Relaxed structures: CaB4O7

Biaxial strain was applied to CaB4O7 in the (001) plane. Positive strain is tensile. The atoms and the rest of the lattice relaxed, so that the only stress is the imposed one.

CaB4O7 (Cmcm), relaxed in r2SCAN (VASP):
{"group": "Cmcm", "cell": {"a": 11.038, "b": 6.921, "c": 5.212}, "sites": [["B", "8e", 0.2148, 0.5, 0], ["B", "8g", 0.1221, 0.2214, 0.75], ["Ca", "4c", 0, 0.2029, 0.25], ["O", "4c", 0, 0.1306, 0.75], ["O", "8g", 0.2072, 0.0289, 0.75], ["O", "16h", 0.1418, 0.3301, 0.5245]]}

CaB4O7 (Cmcm), +1.2% biaxial strain in the (001) plane, relaxed in r2SCAN (VASP):
{"group": "Cmcm", "cell": {"a": 11.17, "b": 7.004, "c": 5.175}, "sites": [["B", "8e", 0.2154, 0.5, 0], ["B", "8g", 0.1218, 0.2247, 0.75], ["Ca", "4c", 0, 0.2014, 0.25], ["O", "4c", 0, 0.1341, 0.75], ["O", "8g", 0.207, 0.0292, 0.75], ["O", "16h", 0.1424, 0.3312, 0.5233]]}

CaB4O7 (Cmcm), +1.2% biaxial strain in the (001) plane, relaxed in PBEsol (VASP):
{"group": "Cmcm", "cell": {"a": 11.158, "b": 6.987, "c": 5.168}, "sites": [["B", "8e", 0.2153, 0.5, 0], ["B", "8g", 0.122, 0.2225, 0.25], ["Ca", "4c", 0, 0.2032, 0.75], ["O", "4c", 0, 0.1314, 0.25], ["O", "8g", 0.207, 0.0288, 0.25], ["O", "16h", 0.142, 0.3305, 0.0226]]}

CaB4O7 (Cmcm), +2.4% biaxial strain in the (001) plane, relaxed in r2SCAN (VASP):
{"group": "Cmcm", "cell": {"a": 11.303, "b": 7.087, "c": 5.141}, "sites": [["B", "8e", 0.2162, 0.5, 0], ["B", "8g", 0.1209, 0.2293, 0.25], ["Ca", "4c", 0, 0.1998, 0.75], ["O", "4c", 0, 0.138, 0.25], ["O", "8g", 0.2072, 0.0287, 0.25], ["O", "16h", 0.1427, 0.3324, 0.0221]]}

CaB4O7 (Cmcm), +2.4% biaxial strain in the (001) plane, relaxed in PBEsol (VASP):
{"group": "Cmcm", "cell": {"a": 11.291, "b": 7.07, "c": 5.135}, "sites": [["B", "8e", 0.2159, 0.5, 0], ["B", "8g", 0.1215, 0.226, 0.75], ["Ca", "4c", 0, 0.2022, 0.25], ["O", "4c", 0, 0.135, 0.75], ["O", "8g", 0.207, 0.0289, 0.75], ["O", "16h", 0.1425, 0.3316, 0.5215]]}

CaB4O7 (Cmcm), +3.6% biaxial strain in the (001) plane, relaxed in r2SCAN (VASP):
{"group": "Cmcm", "cell": {"a": 11.435, "b": 7.17, "c": 5.106}, "sites": [["B", "8e", 0.2171, 0.5, 0], ["B", "8g", 0.1173, 0.2395, 0.25], ["Ca", "4c", 0, 0.196, 0.75], ["O", "4c", 0, 0.1435, 0.25], ["O", "8g", 0.2092, 0.0248, 0.25], ["O", "16h", 0.1418, 0.3339, 0.0198]]}

CaB4O7 (Cmcm), +3.6% biaxial strain in the (001) plane, relaxed in PBEsol (VASP):
{"group": "Cmcm", "cell": {"a": 11.423, "b": 7.153, "c": 5.105}, "sites": [["B", "8e", 0.2165, 0.5, 0], ["B", "8g", 0.1204, 0.2312, 0.25], ["Ca", "4c", 0, 0.2011, 0.75], ["O", "4c", 0, 0.1392, 0.25], ["O", "8g", 0.2077, 0.0281, 0.25], ["O", "16h", 0.1426, 0.3329, 0.0202]]}

CaB4O7 (Cmcm), +3.6% biaxial strain in the (001) plane, other dimensions held, relaxed in r2SCAN (VASP):
{"group": "Cmcm", "cell": {"a": 11.435, "b": 7.17, "c": 5.212}, "sites": [["B", "8e", 0.216, 0.5, 0], ["B", "8g", 0.1189, 0.2358, 0.25], ["Ca", "4c", 0, 0.1989, 0.75], ["O", "4c", 0, 0.1421, 0.25], ["O", "8g", 0.2096, 0.0283, 0.25], ["O", "16h", 0.142, 0.3336, 0.0236]]}

CaB4O7 (Cmcm), +3.6% biaxial strain in the (001) plane, other dimensions held, relaxed in PBEsol (VASP):
{"group": "Cmcm", "cell": {"a": 11.423, "b": 7.153, "c": 5.206}, "sites": [["B", "8e", 0.2156, 0.5, 0], ["B", "8g", 0.1207, 0.2302, 0.25], ["Ca", "4c", 0, 0.2025, 0.75], ["O", "4c", 0, 0.1385, 0.25], ["O", "8g", 0.2087, 0.03, 0.25], ["O", "16h", 0.1423, 0.3328, 0.0234]]}
